Orthorhombic Y2ZrNb from first principles

Y2ZrNb was derived from Y2HfNb (Pmm2; itself made from HfZr by substitution) by replacing Hf by Zr.

Method
PBEsol: plane-wave DFT (VASP), gave the structure
PET-MAD-S 1.6: machine-learned potential, relaxed for itself

Computing times, on virtual CPUs of a shared server
Method | k-points | One run
PBEsol (VASP) | 12×8×7 | 3.1 min on 2 CPUs
PET-MAD-S 1.6 | n/a | under 1 s on 1 CPU
One run is the wall time to compute the 4-atom cell from scratch, at fixed geometry with those k-points, plus any analysis of its bands, orbitals and charges, which differs between methods.

A machine-learned potential finds that this structure, once disturbed, distorts and gains at least 50 meV per atom. The density of states is a broadened average over interpolated bands, and can be 20% or more from the value at the Fermi level itself. The Fermi velocity is from interpolated bands, which at times puts it 10 to 20% too low.

Structure
The crystal is orthorhombic (Pmm2). Its primitive cell in POSCAR format:
Y2ZrNb
1.0
3.2478 0 0
0 5.1281 0
0 0 5.8382
Y Nb Zr
2 1 1
Direct
0 0 0.9926
0 0.5 0.6705
0.5 0 0.4632
0.5 0.5 0.207

Stability
At 0 K, PET-MAD-S 1.6 finds it unstable against strain. In PBEsol it is unstable against its elements.

Properties
Property | Method and value
Formation energy (eV/atom) | PBEsol gives 0.245, PET-MAD-S 1.6 gives 0.257
Volume per atom (Å³) | PBEsol gives 24.31, PET-MAD-S 1.6 gives 25.79
Density of states at E_F (states/eV per atom) | PBEsol gives 1.20
Mean Fermi velocity (10⁵ m/s) | PBEsol gives 2.5

It has no band gap in PBEsol, and the states at the Fermi level are mainly Nb d, Y d and Zr d.